Relaxed structures: CoNi3Al4

In CoNi3Al4, one Co atom in 4 was replaced by Mn, Rh or Au. All runs used one cell of 32 atoms, in which the atoms and the lattice relaxed.

CoNi3Al4 (P4/mmm), relaxed in PBEsol (VASP):
{"group": "P4/mmm", "cell": {"a": 2.84, "c": 11.519}, "sites": [["Al", "2h", 0.5, 0.5, 0.1224], ["Al", "2h", 0.5, 0.5, 0.3742], ["Co", "1a", 0, 0, 0], ["Ni", "1b", 0, 0, 0.5], ["Ni", "2g", 0, 0, 0.2476]]}

Mn substituting for Co in CoNi3Al4 (P4/mmm), 1 in 4, relaxed in PBEsol (VASP):
{"group": "I4/mmm", "cell": {"a": 5.694, "c": 23.01}, "sites": [["Al", "16m", 0.2488, 0.2488, 0.3127], ["Al", "16m", 0.249, 0.249, 0.0608], ["Co", "2b", 0, 0, 0.5], ["Co", "4c", 0, 0.5, 0], ["Mn", "2a", 0, 0, 0], ["Ni", "4d", 0, 0.5, 0.25], ["Ni", "4e", 0, 0, 0.1248], ["Ni", "4e", 0, 0, 0.2486], ["Ni", "4e", 0, 0, 0.3773], ["Ni", "8g", 0, 0.5, 0.1243]]}

Rh substituting for Co in CoNi3Al4 (P4/mmm), 1 in 4, spin-polarized, relaxed in PBEsol (VASP):
{"group": "I4/mmm", "cell": {"a": 5.712, "c": 23.043}, "sites": [["Al", "16m", 0.2453, 0.2453, 0.4374], ["Al", "16m", 0.2493, 0.2493, 0.1876], ["Co", "2b", 0, 0, 0.5], ["Co", "4c", 0, 0.5, 0], ["Ni", "4d", 0, 0.5, 0.25], ["Ni", "4e", 0, 0, 0.1242], ["Ni", "4e", 0, 0, 0.2502], ["Ni", "4e", 0, 0, 0.3741], ["Ni", "8g", 0, 0.5, 0.1246], ["Rh", "2a", 0, 0, 0]]}

Au substituting for Co in CoNi3Al4 (P4/mmm), 1 in 4, spin-polarized, relaxed in PBEsol (VASP):
{"group": "I4/mmm", "cell": {"a": 5.748, "c": 23.085}, "sites": [["Al", "16m", 0.2395, 0.2395, 0.4356], ["Al", "16m", 0.2477, 0.2477, 0.1881], ["Au", "2a", 0, 0, 0], ["Co", "2b", 0, 0, 0.5], ["Co", "4c", 0, 0.5, 0], ["Ni", "4d", 0, 0.5, 0.25], ["Ni", "4e", 0, 0, 0.1249], ["Ni", "4e", 0, 0, 0.2511], ["Ni", "4e", 0, 0, 0.3708], ["Ni", "8g", 0, 0.5, 0.125]]}
